Relaxed structures from a DFT study of interstitial Co in HfO2 (P21/c)

They can include metastable forms and reference structures, such as a clean host or a free molecule. Learned potentials proposed many of the starting structures, and made any amorphous part.

A periodic cell (CoHf24O48, charge +3, atomic moments summing to 2 μB), relaxed in r2SCAN:
73
Lattice="5.9776 -5.1817 -5.2301 5.9776 5.1817 -5.2301 3.3847 0 10.4407" pbc="T T T"
O 8.459 0.903 -7.017
Hf 10.122 -0.222 -6.71
Hf 7.243 2.359 -6.334
O 8.991 -1.754 -6.015
O 10.842 1.254 -5.317
O 6.243 -1.256 -5.152
O 11.338 -1.27 -5.117
O 6.249 3.962 -5.099
O 8.071 -3.593 -4.439
O 8.096 1.76 -4.45
Hf 9.845 -2.355 -4.13
Hf 9.86 2.709 -4.126
Hf 6.965 0.221 -3.761
Hf 12.026 0.194 -3.696
Hf 6.604 -4.971 -3.548
O 8.631 -0.894 -3.452
O 5.364 1.333 -2.768
O 5.202 -3.806 -2.662
O 10.439 1.308 -2.724
O 5.909 -1.381 -2.583
O 10.933 -1.35 -2.505
O 5.745 3.847 -2.471
O 7.592 -4.345 -1.83
O 7.619 0.837 -1.83
O 12.748 0.87 -1.816
Hf 4.507 -0.216 -1.7
O 2.551 0.81 -1.661
Hf 9.351 -0.232 -1.523
Hf 14.442 -0.212 -1.542
Hf 6.481 -2.817 -1.061
Hf 6.49 2.379 -1.093
O 8.19 3.451 -0.891
O 8.192 -1.751 -0.821
O 3.036 -1.574 -0.787
O 4.834 1.208 -0.131
O 9.982 1.256 -0.132
Co 2.588 0.013 0.005
O 5.391 -1.282 0.057
O 10.487 -1.257 0.106
O 7.203 -3.473 0.802
O 7.165 1.74 0.78
O 12.283 1.742 0.788
Hf 8.916 -2.371 1.074
Hf 8.908 2.795 1.059
Hf 6.026 0.207 1.516
Hf 11.119 0.23 1.497
O 2.586 -0.803 1.655
O 7.725 -0.868 1.784
O 12.847 -0.843 1.806
O 7.763 4.311 1.794
O 9.619 -3.842 2.512
O 4.425 1.327 2.486
O 9.538 1.349 2.477
O 4.876 -1.341 2.689
O 10.032 -1.308 2.698
O 10.068 3.856 2.723
O 6.731 0.868 3.406
Hf 3.384 -0.17 3.702
Hf 8.446 -0.195 3.669
Hf 5.579 -2.813 4.129
Hf 10.617 -2.71 4.096
Hf 5.581 2.381 4.144
O 7.289 -1.709 4.4
O 7.319 3.442 4.421
O 9.109 -3.905 5.141
O 4.014 1.243 5.108
O 9.137 1.266 5.088
O 4.497 -1.247 5.328
O 6.302 1.719 6.088
Hf 8.016 -2.368 6.26
Hf 7.997 2.801 6.294
Hf 5.129 0.167 6.733
O 6.898 -0.848 7.035

A periodic cell (CoHf24O48, charge +1), relaxed in r2SCAN:
73
Lattice="5.9776 -5.1817 -5.2301 5.9776 5.1817 -5.2301 3.3847 0 10.4407" pbc="T T T"
O 8.443 0.868 -7.016
Hf 10.143 -0.217 -6.728
Hf 7.251 -2.787 -6.316
Hf 7.258 2.366 -6.313
O 9.003 -1.756 -6.044
O 10.832 1.264 -5.333
O 6.23 -1.275 -5.138
O 11.33 -1.243 -5.121
O 6.131 3.89 -5.097
O 8.058 -3.526 -4.437
O 8.056 1.742 -4.433
Hf 9.798 -2.375 -4.161
Hf 9.804 2.777 -4.157
Hf 6.912 0.21 -3.743
Hf 11.991 0.21 -3.706
Hf 6.686 -4.994 -3.625
O 8.611 -0.884 -3.456
O 5.334 1.334 -2.761
O 5.221 -3.819 -2.69
O 10.416 1.329 -2.738
O 5.86 -1.361 -2.547
O 10.904 -1.348 -2.512
O 5.748 3.848 -2.479
O 7.578 -4.335 -1.82
O 7.616 0.849 -1.829
O 12.716 0.859 -1.809
O 2.528 0.823 -1.735
Hf 4.393 -0.185 -1.608
Hf 9.336 -0.227 -1.538
Hf 14.419 -0.228 -1.531
Hf 6.449 -2.81 -1.083
Hf 6.487 2.388 -1.103
O 8.193 3.465 -0.852
O 3.034 -1.688 -0.824
O 8.176 -1.744 -0.826
O 4.963 1.289 -0.15
O 9.975 1.253 -0.135
Co 2.535 -0.025 -0.018
O 5.397 -1.264 0.076
O 10.469 -1.258 0.102
O 7.181 -3.461 0.806
O 7.21 1.739 0.796
O 12.263 1.746 0.799
Hf 8.905 -2.38 1.074
Hf 8.913 2.81 1.071
Hf 6.027 0.223 1.498
Hf 11.109 0.22 1.506
O 2.565 -0.844 1.717
O 7.727 -0.866 1.779
O 12.834 -0.849 1.792
O 7.737 4.317 1.795
O 9.573 -3.856 2.509
O 4.425 1.326 2.468
O 9.539 1.342 2.481
O 4.889 -1.332 2.689
O 10.028 -1.335 2.706
O 10.043 3.848 2.724
O 6.728 0.858 3.406
Hf 3.356 -0.185 3.678
Hf 8.453 -0.217 3.674
Hf 5.562 -2.807 4.123
Hf 5.556 2.368 4.127
O 7.287 -1.729 4.391
O 7.262 3.436 4.402
O 9.067 -3.924 5.129
O 3.982 1.242 5.096
O 9.11 1.233 5.091
O 4.508 -1.248 5.328
O 6.272 1.72 6.053
Hf 8.013 -2.372 6.284
Hf 7.984 2.79 6.3
Hf 5.134 0.18 6.746
O 6.894 -0.839 7.009

A periodic cell (CoHf24O48, charge +1, atomic moments summing to 2 μB), relaxed in r2SCAN:
73
Lattice="5.9776 -5.1817 -5.2301 5.9776 5.1817 -5.2301 3.3847 0 10.4407" pbc="T T T"
O 8.458 0.852 -7.023
Hf 10.16 -0.222 -6.722
Hf 7.281 -2.783 -6.314
Hf 7.292 2.361 -6.336
O 9.016 -1.744 -6.023
O 10.849 1.249 -5.323
O 11.341 -1.259 -5.11
O 6.238 -1.25 -5.146
O 6.234 3.934 -5.107
O 8.021 -3.453 -4.378
O 8.071 1.743 -4.444
Hf 9.807 2.782 -4.155
Hf 9.795 -2.36 -4.13
Hf 6.927 0.221 -3.747
Hf 12.004 0.21 -3.7
Hf 6.724 -4.978 -3.578
O 8.631 -0.85 -3.445
O 5.348 1.336 -2.766
O 5.235 -3.818 -2.679
O 10.427 1.336 -2.733
O 5.875 -1.368 -2.562
O 10.917 -1.341 -2.503
O 5.76 3.843 -2.473
O 7.594 -4.337 -1.779
O 2.562 0.887 -1.821
O 7.614 0.854 -1.817
O 12.73 0.858 -1.807
Hf 4.386 -0.208 -1.665
Hf 9.343 -0.216 -1.529
Hf 14.451 -0.211 -1.54
Hf 6.456 -2.805 -1.067
Hf 6.468 2.377 -1.081
O 3.083 -1.72 -0.854
O 8.186 -1.741 -0.826
O 8.173 3.453 -0.824
O 4.868 1.244 -0.129
O 9.984 1.255 -0.13
Co 2.578 0.011 0
O 5.402 -1.267 0.074
O 10.486 -1.256 0.103
O 7.19 -3.452 0.818
O 7.18 1.732 0.799
O 12.286 1.737 0.796
Hf 8.914 -2.376 1.076
Hf 8.91 2.807 1.074
Hf 6.018 0.208 1.512
Hf 11.128 0.215 1.502
O 2.572 -0.886 1.812
O 7.741 -0.859 1.779
O 12.854 -0.856 1.791
O 7.748 4.316 1.797
O 9.574 -3.851 2.503
O 4.428 1.327 2.486
O 9.553 1.34 2.477
O 4.92 -1.332 2.7
O 10.044 -1.337 2.706
O 10.064 3.853 2.718
O 6.745 0.863 3.405
Hf 3.367 -0.21 3.7
Hf 8.467 -0.211 3.673
Hf 5.579 -2.808 4.127
Hf 5.581 2.373 4.129
O 7.304 -1.731 4.384
O 7.31 3.448 4.404
O 9.094 -3.918 5.126
O 4.013 1.25 5.108
O 9.13 1.259 5.082
O 4.502 -1.253 5.326
O 6.319 1.724 6.025
Hf 8.039 -2.381 6.268
Hf 8.023 2.804 6.284
Hf 5.148 0.208 6.734
O 6.899 -0.85 6.982

A periodic cell (CoHf24O48, charge -1), relaxed in r2SCAN:
73
Lattice="5.9776 -5.1817 -5.2301 5.9776 5.1817 -5.2301 3.3847 0 10.4407" pbc="T T T"
O 8.436 0.789 -7.021
Hf 10.201 -0.209 -6.755
Hf 7.3 -2.786 -6.32
Hf 7.308 2.347 -6.319
O 9.047 -1.736 -6.036
O 10.875 1.238 -5.356
O 6.227 -1.24 -5.129
O 11.358 -1.242 -5.112
O 6.213 3.908 -5.119
O 7.976 -3.326 -4.351
O 8.042 1.745 -4.439
Hf 9.781 -2.275 -4.108
Hf 6.863 0.248 -3.702
Hf 11.995 0.249 -3.708
O 8.607 -0.782 -3.433
O 5.275 -3.843 -2.728
O 5.297 1.343 -2.704
O 10.443 1.382 -2.743
O 5.809 -1.337 -2.542
O 10.919 -1.274 -2.492
O 5.774 3.845 -2.487
O 7.626 -4.349 -1.821
O 2.489 0.895 -1.838
O 7.611 0.883 -1.804
O 12.746 0.883 -1.817
Hf 4.176 -0.249 -1.499
Hf 9.337 -0.184 -1.535
Hf 14.458 -0.216 -1.538
Hf 6.462 -2.806 -1.131
Hf 6.432 2.372 -1.064
O 3.127 -1.914 -0.961
O 8.221 -1.75 -0.861
O 8.145 3.453 -0.795
O 4.808 1.26 -0.073
O 9.981 1.258 -0.122
O 5.551 -1.337 0.043
O 10.485 -1.252 0.113
O 7.219 -3.481 0.773
O 7.159 1.711 0.799
O 12.295 1.723 0.811
Co 3.36 0.359 0.877
Hf 3.845 -2.304 0.996
Hf 8.901 -2.375 1.068
Hf 8.877 2.801 1.088
Hf 0.862 0.203 1.53
Hf 5.948 0.172 1.533
Hf 11.128 0.211 1.516
O 7.725 -0.895 1.802
O 12.849 -0.866 1.78
O 7.725 4.31 1.808
O 2.512 -0.996 1.87
O 9.541 -3.845 2.485
O 9.545 1.33 2.485
O 4.46 1.427 2.572
O 10.043 -1.343 2.713
O 10.043 3.846 2.725
O 4.953 -1.323 2.775
O 6.753 0.869 3.418
Hf 3.366 -0.228 3.719
Hf 8.454 -0.218 3.679
Hf 5.579 -2.81 4.142
Hf 5.586 2.39 4.148
O 7.299 -1.726 4.416
O 7.301 3.465 4.409
O 9.119 -3.924 5.086
O 4.015 1.242 5.128
O 9.098 1.251 5.107
O 4.477 -1.273 5.35
O 6.318 1.73 6.025
Hf 8.045 -2.356 6.307
Hf 8.04 2.801 6.308
Hf 5.137 0.217 6.743
O 6.853 -0.861 7.001

A periodic cell (CoHf24O48, atomic moments summing to 1.1 μB), relaxed in r2SCAN:
73
Lattice="5.9776 -5.1817 -5.2301 5.9776 5.1817 -5.2301 3.3847 0 10.4407" pbc="T T T"
O 8.485 0.827 -7.001
Hf 10.245 -0.277 -6.797
Hf 7.312 -2.836 -6.321
Hf 7.298 2.368 -6.337
O 9.07 -1.812 -6.118
O 10.816 1.238 -5.364
O 11.515 -1.351 -5.21
O 6.23 3.926 -5.154
O 6.21 -1.274 -5.12
O 8.059 -3.464 -4.452
Co 9.363 0.367 -4.361
O 7.953 1.823 -4.352
Hf 9.828 -2.349 -4.214
Hf 11.967 0.146 -3.73
Hf 6.788 0.188 -3.677
O 8.476 -1.008 -3.384
O 10.369 1.327 -2.776
O 5.307 -3.865 -2.74
O 5.269 1.32 -2.732
O 5.829 3.811 -2.568
O 5.767 -1.357 -2.495
O 10.908 -1.353 -2.484
O 7.611 -4.328 -1.817
O 2.482 0.821 -1.812
O 7.616 0.797 -1.821
O 12.71 0.843 -1.836
Hf 14.443 -0.234 -1.565
Hf 9.333 -0.267 -1.503
Hf 4.215 -0.221 -1.532
Hf 6.443 -2.831 -1.087
Hf 6.477 2.349 -1.131
O 8.223 3.407 -0.87
O 8.153 -1.757 -0.803
O 3.056 -1.746 -0.815
O 4.893 1.233 -0.132
O 10.001 1.218 -0.139
O 5.376 -1.255 0.103
O 10.461 -1.288 0.118
O 7.163 -3.488 0.789
O 7.225 1.68 0.768
O 12.286 1.709 0.798
Hf 8.888 -2.409 1.084
Hf 3.796 -2.272 1.089
Hf 8.919 2.784 1.054
Hf 0.901 0.23 1.498
Hf 6.029 0.223 1.51
Hf 11.126 0.184 1.519
O 7.731 -0.896 1.799
O 12.851 -0.883 1.765
O 2.637 -0.803 1.783
O 7.737 4.267 1.784
O 9.546 -3.874 2.477
O 4.468 1.337 2.48
O 9.566 1.313 2.474
O 10.045 -1.359 2.717
O 4.936 -1.34 2.72
O 10.049 3.823 2.7
O 6.769 0.856 3.402
Hf 3.365 -0.209 3.688
Hf 8.475 -0.243 3.682
Hf 5.584 -2.826 4.126
Hf 5.582 2.348 4.127
O 7.293 -1.749 4.4
O 7.296 3.443 4.396
O 9.108 -3.939 5.086
O 4.006 1.238 5.099
O 9.112 1.239 5.078
O 4.513 -1.273 5.327
O 6.322 1.707 6.019
Hf 8.03 -2.398 6.295
Hf 8.051 2.797 6.271
Hf 5.152 0.196 6.732
O 6.87 -0.88 7.005

A periodic cell (CoHf24O48, charge +2, atomic moments summing to 1 μB), relaxed in r2SCAN:
73
Lattice="5.9776 -5.1817 -5.2301 5.9776 5.1817 -5.2301 3.3847 0 10.4407" pbc="T T T"
O 8.464 0.888 -7.021
Hf 10.144 -0.218 -6.718
Hf 7.257 -2.749 -6.329
Hf 7.264 2.358 -6.329
O 9.004 -1.744 -6.024
O 10.843 1.259 -5.322
O 6.243 -1.26 -5.146
O 11.34 -1.26 -5.115
O 6.231 3.941 -5.101
O 8.063 -3.546 -4.435
O 8.082 1.745 -4.442
Hf 9.822 -2.357 -4.137
Hf 9.831 2.749 -4.14
Hf 6.944 0.217 -3.75
Hf 12.013 0.205 -3.699
Hf 6.664 -4.975 -3.569
O 8.624 -0.885 -3.447
O 5.351 1.333 -2.765
O 5.223 -3.813 -2.674
O 10.43 1.32 -2.729
O 5.887 -1.372 -2.566
O 10.925 -1.346 -2.506
O 5.757 3.846 -2.473
O 7.588 -4.341 -1.802
O 7.616 0.841 -1.823
O 12.738 0.862 -1.811
Hf 4.446 -0.209 -1.672
O 2.549 0.824 -1.712
Hf 9.348 -0.225 -1.527
Hf 14.441 -0.216 -1.54
Hf 6.468 -2.809 -1.063
Hf 6.484 2.378 -1.09
O 8.191 3.451 -0.869
O 8.189 -1.746 -0.821
O 3.044 -1.631 -0.799
O 4.87 1.237 -0.134
O 9.983 1.255 -0.13
Co 2.572 0.005 -0.002
O 5.393 -1.268 0.067
O 10.487 -1.257 0.104
O 7.195 -3.459 0.812
O 7.181 1.741 0.79
O 12.284 1.741 0.79
Hf 8.917 -2.373 1.076
Hf 8.914 2.803 1.065
Hf 6.029 0.213 1.513
Hf 11.123 0.224 1.5
O 2.585 -0.82 1.703
O 7.734 -0.863 1.782
O 12.852 -0.846 1.798
O 7.755 4.317 1.793
O 9.601 -3.846 2.51
O 4.429 1.328 2.483
O 9.546 1.345 2.478
O 4.894 -1.336 2.692
O 10.04 -1.321 2.702
O 10.064 3.853 2.722
O 6.738 0.864 3.409
Hf 3.374 -0.182 3.694
Hf 8.458 -0.206 3.672
Hf 5.576 -2.811 4.127
Hf 5.578 2.376 4.137
O 7.298 -1.723 4.39
O 7.309 3.441 4.413
O 9.103 -3.916 5.134
O 4.009 1.245 5.105
O 9.133 1.258 5.087
O 4.506 -1.247 5.329
O 6.303 1.725 6.068
Hf 8.027 -2.375 6.265
Hf 8.008 2.802 6.292
Hf 5.141 0.18 6.739
O 6.904 -0.846 7.007

A periodic cell (CoHf24O48, charge +2, atomic moments summing to 2.9 μB), relaxed in r2SCAN:
73
Lattice="5.9776 -5.1817 -5.2301 5.9776 5.1817 -5.2301 3.3847 0 10.4407" pbc="T T T"
O 8.456 0.868 -7.024
Hf 10.138 -0.225 -6.713
Hf 7.25 -2.734 -6.338
Hf 7.283 2.362 -6.341
O 8.998 -1.745 -6.019
O 10.845 1.246 -5.316
O 6.241 -1.248 -5.153
O 11.33 -1.274 -5.11
O 6.28 3.968 -5.102
O 8.031 -3.51 -4.399
O 8.089 1.744 -4.449
Hf 9.804 -2.361 -4.126
Hf 9.837 2.733 -4.131
Hf 6.949 0.225 -3.756
Hf 12.013 0.195 -3.697
Hf 6.658 -4.963 -3.539
O 8.632 -0.866 -3.445
O 5.356 1.334 -2.77
O 5.215 -3.809 -2.665
O 10.433 1.317 -2.724
O 5.894 -1.375 -2.575
O 10.923 -1.347 -2.502
O 5.752 3.846 -2.468
O 7.589 -4.341 -1.787
O 7.613 0.845 -1.821
O 2.551 0.854 -1.765
O 12.738 0.859 -1.81
Hf 4.451 -0.222 -1.702
Hf 9.346 -0.223 -1.523
Hf 14.45 -0.209 -1.544
Hf 6.464 -2.81 -1.056
Hf 6.474 2.374 -1.083
O 3.076 -1.668 -0.836
O 8.185 -1.744 -0.821
O 8.175 3.449 -0.849
O 4.824 1.211 -0.135
O 9.983 1.256 -0.13
Co 2.574 0.004 -0.001
O 5.39 -1.273 0.07
O 10.488 -1.257 0.103
O 7.191 -3.459 0.817
O 7.162 1.736 0.791
O 12.287 1.741 0.792
Hf 8.912 -2.372 1.073
Hf 8.91 2.802 1.066
Hf 6.021 0.207 1.517
Hf 11.125 0.222 1.496
O 2.581 -0.854 1.757
O 7.733 -0.86 1.781
O 12.856 -0.848 1.795
O 7.755 4.314 1.795
O 9.59 -3.841 2.506
O 4.425 1.324 2.487
O 9.548 1.346 2.475
O 4.903 -1.342 2.696
O 10.037 -1.318 2.697
O 10.068 3.856 2.717
O 6.738 0.866 3.407
Hf 3.372 -0.2 3.701
Hf 8.458 -0.196 3.669
Hf 5.581 -2.812 4.129
Hf 5.583 2.378 4.137
O 7.302 -1.724 4.385
O 7.329 3.444 4.412
O 9.105 -3.911 5.132
O 4.015 1.248 5.108
O 9.141 1.272 5.082
O 4.5 -1.25 5.325
O 6.318 1.729 6.05
Hf 8.03 -2.374 6.257
Hf 8.019 2.806 6.285
Hf 5.143 0.199 6.733
O 6.904 -0.845 6.99

A periodic cell (CoHf24O48, charge +4, atomic moments summing to 2.9 μB), relaxed in r2SCAN:
73
Lattice="5.9776 -5.1817 -5.2301 5.9776 5.1817 -5.2301 3.3847 0 10.4407" pbc="T T T"
O 8.454 0.89 -7.003
Hf 10.118 -0.236 -6.708
O 8.986 -1.785 -6.023
O 10.856 1.238 -5.319
O 11.328 -1.287 -5.121
O 6.23 -1.239 -5.15
O 6.293 3.996 -5.117
O 8.054 -3.599 -4.43
O 8.1 1.786 -4.444
Hf 9.843 -2.36 -4.119
Hf 9.89 2.677 -4.14
Hf 6.97 0.236 -3.761
Hf 12.033 0.179 -3.698
Hf 6.559 -4.94 -3.547
O 8.633 -0.888 -3.466
O 5.354 1.33 -2.756
O 5.184 -3.797 -2.652
O 10.449 1.3 -2.727
O 5.927 -1.389 -2.588
O 10.935 -1.35 -2.504
O 5.754 3.85 -2.482
O 7.598 -4.356 -1.856
O 7.616 0.835 -1.832
O 12.757 0.877 -1.821
Hf 4.552 -0.247 -1.695
O 2.501 0.779 -1.594
Hf 9.352 -0.228 -1.523
Hf 14.448 -0.207 -1.549
Hf 6.498 -2.826 -1.056
Hf 6.493 2.384 -1.094
O 8.185 3.457 -0.903
O 8.202 -1.755 -0.822
O 3.055 -1.579 -0.806
O 4.805 1.18 -0.117
O 9.979 1.256 -0.136
Co 2.574 0.005 -0.003
O 5.41 -1.299 0.054
O 10.491 -1.257 0.11
O 7.223 -3.494 0.791
O 7.153 1.736 0.773
O 12.27 1.751 0.793
Hf 8.917 -2.366 1.078
Hf 8.905 2.785 1.054
Hf 6.023 0.204 1.522
Hf 11.119 0.227 1.497
O 2.632 -0.777 1.586
O 7.714 -0.877 1.793
O 12.853 -0.838 1.806
O 7.767 4.303 1.797
O 9.645 -3.844 2.519
O 4.416 1.326 2.496
O 9.536 1.35 2.476
O 4.849 -1.338 2.683
O 10.022 -1.3 2.7
O 10.078 3.855 2.709
O 6.726 0.877 3.405
Hf 3.395 -0.16 3.724
Hf 8.438 -0.18 3.671
Hf 5.576 -2.817 4.125
Hf 10.582 -2.677 4.113
Hf 5.587 2.395 4.149
Hf 10.627 2.361 4.093
O 7.271 -1.689 4.412
O 7.336 3.444 4.428
O 9.086 -3.886 5.148
O 4.023 1.244 5.115
O 9.143 1.285 5.093
O 4.492 -1.246 5.319
O 6.308 1.72 6.103
Hf 7.996 -2.36 6.257
Hf 8 2.798 6.296
Hf 5.12 0.158 6.709
O 6.895 -0.83 7.06

A periodic cell (CoHf24O48, charge +5, atomic moments summing to 1.9 μB), relaxed in r2SCAN:
73
Lattice="5.9776 -5.1817 -5.2301 5.9776 5.1817 -5.2301 3.3847 0 10.4407" pbc="T T T"
O 8.468 0.888 -6.994
Hf 10.128 -0.239 -6.711
Hf 7.304 2.383 -6.345
O 8.994 -1.793 -6.032
O 10.884 1.209 -5.301
O 6.736 4.257 -5.255
O 11.323 -1.36 -5.157
O 6.23 -1.205 -5.157
O 8.015 -3.564 -4.419
O 8.121 1.797 -4.427
Hf 9.81 -2.376 -4.111
Hf 9.906 2.69 -4.138
Hf 6.986 0.245 -3.747
Hf 12.023 0.163 -3.704
Hf 6.61 -4.886 -3.531
O 8.646 -0.883 -3.463
O 5.348 1.327 -2.668
O 10.466 1.309 -2.716
O 5.194 -3.789 -2.636
O 5.942 -1.389 -2.593
O 5.787 3.86 -2.555
O 10.963 -1.338 -2.505
O 7.624 -4.351 -1.822
O 7.649 0.848 -1.837
O 12.771 0.878 -1.834
Hf 4.525 -0.294 -1.7
Hf 14.493 -0.16 -1.582
O 2.444 0.747 -1.615
Hf 9.372 -0.223 -1.524
Hf 6.585 2.451 -1.156
Hf 6.509 -2.812 -1.045
O 8.229 3.457 -0.925
O 8.227 -1.749 -0.81
O 3.121 -1.611 -0.807
O 9.967 1.254 -0.119
Co 2.584 0.006 0.003
O 4.376 0.917 0.034
O 5.48 -1.323 0.065
O 10.531 -1.249 0.103
O 7.031 1.719 0.715
O 7.257 -3.508 0.802
O 12.272 1.754 0.793
Hf 8.945 -2.359 1.078
Hf 8.906 2.766 1.063
Hf 11.127 0.227 1.508
O 2.708 -0.744 1.617
Hf 6.008 0.162 1.568
O 7.729 -0.874 1.818
O 12.852 -0.842 1.818
O 7.753 4.279 1.791
O 9.629 -3.845 2.512
O 9.535 1.343 2.489
O 4.459 1.363 2.555
O 4.889 -1.332 2.701
O 10.033 -1.304 2.7
O 10.063 3.824 2.658
O 6.768 0.904 3.424
Hf 8.476 -0.159 3.689
Hf 3.437 -0.129 3.723
Hf 5.577 -2.819 4.136
Hf 10.593 -2.686 4.12
Hf 5.617 2.422 4.151
O 7.266 -1.671 4.41
O 7.483 3.465 4.495
O 9.043 -3.853 5.148
O 4.069 1.26 5.124
O 9.175 1.363 5.141
O 4.476 -1.255 5.321
O 6.295 1.73 6.14
Hf 8.013 -2.367 6.257
Hf 7.942 2.738 6.367
Hf 5.108 0.137 6.722
O 6.898 -0.827 7.034

A periodic cell (CoHf24O48, charge +5, atomic moments summing to 3.7 μB), relaxed in r2SCAN:
73
Lattice="5.9776 -5.1817 -5.2301 5.9776 5.1817 -5.2301 3.3847 0 10.4407" pbc="T T T"
O 8.467 0.889 -7
Hf 10.132 -0.231 -6.704
Hf 7.266 2.367 -6.342
O 9.004 -1.784 -6.025
O 10.874 1.234 -5.308
O 6.239 -1.231 -5.15
O 11.344 -1.295 -5.114
O 6.308 4.005 -5.117
O 8.066 -3.593 -4.421
O 8.11 1.791 -4.432
Hf 9.847 -2.359 -4.112
Hf 9.898 2.676 -4.135
Hf 6.983 0.237 -3.755
Hf 12.025 0.168 -3.693
Hf 6.572 -4.935 -3.54
O 8.647 -0.88 -3.458
O 5.368 1.333 -2.747
O 10.462 1.301 -2.714
O 5.195 -3.792 -2.647
O 5.944 -1.39 -2.584
O 10.949 -1.345 -2.5
O 5.767 3.852 -2.48
O 7.606 -4.357 -1.835
O 7.622 0.833 -1.809
O 12.778 0.883 -1.814
Hf 4.569 -0.248 -1.693
O 2.512 0.777 -1.586
Hf 9.362 -0.225 -1.516
Hf 14.486 -0.194 -1.543
Hf 6.503 -2.82 -1.053
Hf 6.497 2.395 -1.091
O 8.198 3.451 -0.894
O 8.213 -1.757 -0.807
O 3.072 -1.575 -0.802
O 4.81 1.172 -0.104
O 9.99 1.258 -0.125
Co 2.596 0.012 0.004
O 5.425 -1.302 0.06
O 10.507 -1.254 0.11
O 7.239 -3.493 0.821
O 7.167 1.732 0.794
O 12.287 1.758 0.788
Hf 8.947 -2.369 1.085
Hf 8.932 2.784 1.058
Hf 6.012 0.196 1.528
Hf 11.135 0.229 1.5
O 2.65 -0.768 1.588
O 7.721 -0.878 1.797
O 12.872 -0.832 1.793
O 7.776 4.304 1.799
O 9.661 -3.844 2.528
O 4.428 1.329 2.51
O 9.548 1.352 2.484
O 4.86 -1.333 2.686
O 10.036 -1.296 2.698
O 10.093 3.858 2.707
O 6.745 0.881 3.415
Hf 3.402 -0.156 3.733
Hf 8.473 -0.164 3.677
Hf 5.572 -2.809 4.13
Hf 10.602 -2.67 4.117
Hf 5.585 2.401 4.156
O 7.282 -1.686 4.392
O 7.346 3.455 4.417
O 4.032 1.246 5.126
O 9.155 1.298 5.098
O 9.101 -3.878 5.152
O 4.509 -1.243 5.32
O 6.322 1.731 6.104
Hf 8.02 -2.361 6.265
Hf 8.023 2.792 6.303
Hf 5.14 0.161 6.711
O 6.915 -0.825 7.048

A periodic cell (CoHf24O48, charge +4, atomic moments summing to 2.9 μB), relaxed in r2SCAN:
73
Lattice="5.9776 -5.1817 -5.2301 5.9776 5.1817 -5.2301 3.3847 0 10.4407" pbc="T T T"
O 8.449 0.876 -6.938
Hf 10.136 -0.179 -6.752
Hf 7.287 -2.799 -6.332
Hf 7.26 2.453 -6.35
O 9.03 -1.744 -6.024
O 10.881 1.279 -5.368
O 6.187 -1.268 -5.128
O 11.284 -1.241 -5.104
O 6.242 3.943 -5.132
O 7.996 -3.443 -4.384
O 8.015 1.851 -4.205
Hf 9.662 -2.331 -4.088
Hf 6.793 -4.922 -3.742
Hf 6.74 0.107 -3.709
Hf 12.021 0.229 -3.707
O 8.533 -0.776 -3.412
O 5.305 -3.867 -2.728
O 5.233 1.303 -2.672
O 10.368 1.414 -2.743
Co 8.006 2.666 -2.632
O 5.777 -1.337 -2.533
O 10.875 -1.286 -2.506
O 5.92 3.756 -2.528
O 7.65 -4.351 -1.829
O 2.451 0.848 -1.795
O 12.696 0.876 -1.84
O 7.595 1.051 -1.828
Hf 4.152 -0.224 -1.565
Hf 14.437 -0.178 -1.564
Hf 9.39 -0.2 -1.513
Hf 6.517 -2.807 -1.14
O 8.16 3.396 -1.027
O 8.181 -1.674 -0.85
Hf 6.094 2.345 -0.911
O 3.059 -1.759 -0.768
O 9.942 1.286 -0.127
O 5.466 -1.195 0.037
O 4.72 1.209 -0.024
O 10.49 -1.218 0.11
O 7.174 -3.413 0.779
O 12.252 1.729 0.794
O 7.147 1.77 0.758
Hf 4.088 -2.339 0.94
Hf 8.904 -2.342 1.09
Hf 8.925 2.768 1.109
Hf 11.123 0.208 1.534
Hf 6.043 0.243 1.57
O 7.732 4.322 1.718
O 2.601 -0.962 1.795
O 7.745 -0.829 1.801
O 12.893 -0.836 1.823
O 9.531 -3.829 2.475
O 4.428 1.374 2.529
O 9.557 1.358 2.495
O 4.946 -1.278 2.675
O 10.045 -1.315 2.723
O 10.022 3.851 2.698
O 6.773 0.92 3.409
Hf 8.466 -0.209 3.693
Hf 3.46 -0.061 3.71
Hf 5.574 -2.782 4.134
Hf 5.606 2.432 4.147
O 7.263 -1.697 4.411
O 7.318 3.485 4.411
O 9.086 -3.917 5.09
O 4.022 1.313 5.119
O 9.191 1.273 5.136
O 4.398 -1.233 5.3
O 6.325 1.736 6.027
Hf 7.987 -2.394 6.283
Hf 8.023 2.806 6.286
Hf 5.128 0.242 6.74
O 6.817 -0.89 7.029
